Relaxed structures: Mo2CrMn3

In Mo2CrMn3, one Cr atom in 4 was replaced by V or Ni. All runs used one cell of 24 atoms, in which the atoms and the lattice relaxed.

V substituting for Cr in Mo2CrMn3 (R-3m), 1 in 4, relaxed in r2SCAN:
{"group": "R-3m", "cell": {"a": 9.503, "c": 11.41}, "sites": [["Cr", "9e", 0, 0.5, 0], ["Mn", "18g", 0, 0.2504, 0.5], ["Mn", "18h", 0.084, 0.1681, 0.1684], ["Mo", "6c", 0, 0, 0.3739], ["Mo", "18h", 0.0013, 0.5006, 0.3729], ["V", "3a", 0, 0, 0]]}

V substituting for Cr in Mo2CrMn3 (R-3m), 1 in 4, relaxed in PBEsol:
{"group": "R-3m", "cell": {"a": 9.456, "c": 11.359}, "sites": [["Cr", "9e", 0, 0.5, 0], ["Mn", "18g", 0, 0.2503, 0.5], ["Mn", "18h", 0.0839, 0.1678, 0.1683], ["Mo", "6c", 0, 0, 0.3743], ["Mo", "18h", 0.0013, 0.5006, 0.3735], ["V", "3a", 0, 0, 0]]}

V substituting for Cr in Mo2CrMn3 (R-3m), 1 in 4, relaxed in HSE06:
{"group": "R-3m", "cell": {"a": 9.441, "c": 11.341}, "sites": [["Cr", "9e", 0, 0.5, 0], ["Mn", "18g", 0, 0.2515, 0.5], ["Mn", "18h", 0.0847, 0.1694, 0.1678], ["Mo", "6c", 0, 0, 0.3762], ["Mo", "18h", 0.0024, 0.5012, 0.3735], ["V", "3a", 0, 0, 0]]}

Ni substituting for Cr in Mo2CrMn3 (R-3m), 1 in 4, relaxed in r2SCAN:
{"group": "R-3m", "cell": {"a": 9.4, "c": 11.541}, "sites": [["Cr", "9e", 0, 0.5, 0], ["Mn", "18g", 0, 0.2492, 0.5], ["Mn", "18h", 0.0837, 0.1674, 0.169], ["Mo", "6c", 0, 0, 0.3737], ["Mo", "18h", 0.0068, 0.5034, 0.625], ["Ni", "3a", 0, 0, 0]]}

Ni substituting for Cr in Mo2CrMn3 (R-3m), 1 in 4, relaxed in PBEsol:
{"group": "R-3m", "cell": {"a": 9.364, "c": 11.473}, "sites": [["Cr", "9e", 0, 0.5, 0], ["Mn", "18g", 0, 0.2492, 0.5], ["Mn", "18h", 0.0836, 0.1672, 0.1691], ["Mo", "6c", 0, 0, 0.3738], ["Mo", "18h", 0.0061, 0.5031, 0.6252], ["Ni", "3a", 0, 0, 0]]}

Ni substituting for Cr in Mo2CrMn3 (R-3m), 1 in 4, relaxed in HSE06:
{"group": "R-3m", "cell": {"a": 9.318, "c": 11.506}, "sites": [["Cr", "9e", 0, 0.5, 0], ["Mn", "18g", 0, 0.2491, 0.5], ["Mn", "18h", 0.0838, 0.1676, 0.1696], ["Mo", "6c", 0, 0, 0.3748], ["Mo", "18h", 0.0092, 0.5046, 0.6231], ["Ni", "3a", 0, 0, 0]]}

Ni substituting for Cr in Mo2CrMn3 (R-3m), 1 in 4, relaxed in HSE12s (doubtful: the cells may be in different spin or electronic states, so their differences needn't come from the stated change):
{"group": "R-3m", "cell": {"a": 9.325, "c": 11.591}, "sites": [["Cr", "9e", 0, 0.5, 0], ["Mn", "18g", 0, 0.2529, 0.5], ["Mn", "18h", 0.081, 0.1619, 0.1726], ["Mo", "6c", 0, 0, 0.3854], ["Mo", "18h", 0.0139, 0.507, 0.6164], ["Ni", "3a", 0, 0, 0]]}
